Relaxed structures: La

Films of La with (001) faces were cut to different thicknesses. Each has the bulk's composition, and bare surfaces. The in-plane lattice was held at the bulk's, and all atoms relaxed.

The (001) surface of La (Fm-3m), 7.7 Å film, relaxed in r2SCAN (our DFT code):
3
Lattice="3.7303 0 0 0 3.7303 0 0 0 18.1293" pbc="T T F"
La 1.865 1.865 6.731
La 0 0 9.065
La 1.865 1.865 11.398

The (001) surface of La (Fm-3m), 7.7 Å film, relaxed in PBEsol (VASP):
3
Lattice="3.6283 0 0 0 3.6283 0 0 0 18.1293" pbc="T T F"
La 1.814 1.814 6.774
La 0 0 9.065
La 1.814 1.814 11.356

The (001) surface of La (Fm-3m), 10.3 Å film, relaxed in r2SCAN (our DFT code):
4
Lattice="3.7303 0 0 0 3.7303 0 0 0 20.694" pbc="T T F"
La 1.865 1.865 6.556
La 0 0 9.057
La 1.865 1.865 11.637
La 0 0 14.138

The (001) surface of La (Fm-3m), 12.8 Å film, relaxed in r2SCAN (our DFT code):
5
Lattice="3.7303 0 0 0 3.7303 0 0 0 23.2587" pbc="T T F"
La 1.865 1.865 6.636
La 0 0 9.043
La 1.865 1.865 11.629
La 0 0 14.216
La 1.865 1.865 16.622

The (001) surface of La (Fm-3m), 12.8 Å film, relaxed in PBEsol (VASP):
5
Lattice="3.6283 0 0 0 3.6283 0 0 0 23.2587" pbc="T T F"
La 1.814 1.814 6.754
La 0 0 9.114
La 1.814 1.814 11.629
La 0 0 14.145
La 1.814 1.814 16.505

The (001) surface of La (Fm-3m), 15.4 Å film, relaxed in r2SCAN (our DFT code):
6
Lattice="3.7303 0 0 0 3.7303 0 0 0 25.8233" pbc="T T F"
La 1.865 1.865 6.604
La 0 0 9.04
La 1.865 1.865 11.531
La 0 0 14.292
La 1.865 1.865 16.783
La 0 0 19.219
